Relaxed structures: AgAlSTe

In AgAlSTe, a fraction x of the Ag atoms was replaced by Na. Every composition used one cell of 8 atoms with 2 of these sites, and the atoms and the lattice relaxed.

AgAlSTe (I212121), relaxed in LDA (CP2K):
{"group": "I2_12_12_1", "cell": {"a": 5.748, "b": 6.082, "c": 11.112}, "sites": [["Ag", "4c", 0, 0.25, 0.5925], ["Al", "4c", 0, 0.25, 0.1134], ["S", "4b", 0.25, 0.4522, 0], ["Te", "4a", 0.2456, 0, 0.25]]}

NaAgAl2S2Te2 (C2), relaxed in PBEsol (our DFT code):
{"group": "C2", "cell": {"a": 8.486, "b": 10.576, "c": 5.984, "beta": 130.54}, "sites": [["Ag", "2a", 0, 0.6502, 0], ["Al", "2a", 0, 0.1434, 0], ["Al", "2b", 0, 0.3711, 0.5], ["Na", "2b", 0, 0.7975, 0.5], ["S", "4c", 0.1886, 0.2577, 0.9233], ["Te", "4c", 0.2427, 0.0112, 0.4863]]}

NaAgAl2S2Te2 (C2), relaxed in LDA (CP2K):
{"group": "C2", "cell": {"a": 8.359, "b": 10.563, "c": 5.867, "beta": 130.22}, "sites": [["Ag", "2a", 0, 0.656, 0], ["Al", "2a", 0, 0.1398, 0], ["Al", "2b", 0, 0.3716, 0.5], ["Na", "2b", 0, 0.7988, 0.5], ["S", "4c", 0.1886, 0.2574, 0.9246], ["Te", "4c", 0.2426, 0.0096, 0.4904]]}

NaAlSTe (I212121), relaxed in r2SCAN (our DFT code):
{"group": "I2_12_12_1", "cell": {"a": 6.448, "b": 6.874, "c": 9.841}, "sites": [["Al", "4c", 0, 0.25, 0.1095], ["Na", "4c", 0, 0.25, 0.5637], ["S", "4b", 0.25, 0.4215, 0], ["Te", "4a", 0.2164, 0, 0.25]]}
